Relaxed structures: ZrSn2S6

Biaxial strain was applied to a sheet of ZrSn2S6 in its plane. Positive strain is tensile. Only the atoms relaxed in the strained cells.

A sheet of ZrSn2S6, relaxed in PBE (Quantum ESPRESSO):
9
Lattice="-9.8457 0.0047 0 0.6895 -3.6244 0 0 0 16.0258" pbc="T T F"
S -1.783 -2.217 6.524
S -5.313 -1.011 6.546
S -8.128 -3.424 6.551
Sn -5.99 -3.017 8.034
Zr 0.345 -1.812 8.013
Sn -3.166 -0.602 7.992
S -3.843 -2.609 9.479
S -7.373 -1.403 9.501
S -1.028 -0.196 9.474

A sheet of ZrSn2S6, -1% biaxial strain in its plane, relaxed in PBE (Quantum ESPRESSO):
9
Lattice="-9.7459 0.0049 0 0.6826 -3.5882 0 0 0 16.0258" pbc="T T F"
S -8.046 -3.39 6.533
S -1.764 -2.195 6.507
S -5.261 -1.001 6.535
Sn -5.931 -2.987 8.037
Zr 0.341 -1.794 8.013
Sn -3.132 -0.596 7.989
S -3.802 -2.582 9.491
S -7.3 -1.389 9.519
S -1.018 -0.194 9.492

A sheet of ZrSn2S6, -0.5% biaxial strain in its plane, relaxed in PBE (Quantum ESPRESSO):
9
Lattice="-9.7951 0.0049 0 0.6861 -3.6063 0 0 0 16.0258" pbc="T T F"
S -8.086 -3.407 6.542
S -1.773 -2.206 6.515
S -5.287 -1.006 6.541
Sn -5.96 -3.002 8.035
Zr 0.343 -1.803 8.013
Sn -3.149 -0.599 7.99
S -3.823 -2.596 9.485
S -7.336 -1.396 9.51
S -1.023 -0.195 9.484

A sheet of ZrSn2S6, +0.5% biaxial strain in its plane, relaxed in PBE (Quantum ESPRESSO):
9
Lattice="-9.8936 0.005 0 0.693 -3.6425 0 0 0 16.0258" pbc="T T F"
S -1.793 -2.228 6.533
S -8.167 -3.441 6.56
S -5.338 -1.016 6.552
Sn -6.018 -3.032 8.033
Zr 0.346 -1.821 8.013
Sn -3.183 -0.606 7.993
S -3.863 -2.622 9.474
S -7.408 -1.409 9.493
S -1.034 -0.197 9.465

A sheet of ZrSn2S6, +1% biaxial strain in its plane, relaxed in PBE (Quantum ESPRESSO):
9
Lattice="-9.9428 0.005 0 0.6964 -3.6607 0 0 0 16.0258" pbc="T T F"
S -1.802 -2.239 6.542
S -8.207 -3.458 6.57
S -5.364 -1.02 6.558
Sn -6.047 -3.047 8.032
Zr 0.348 -1.83 8.013
Sn -3.2 -0.609 7.994
S -3.883 -2.635 9.468
S -7.444 -1.416 9.484
S -1.039 -0.198 9.456
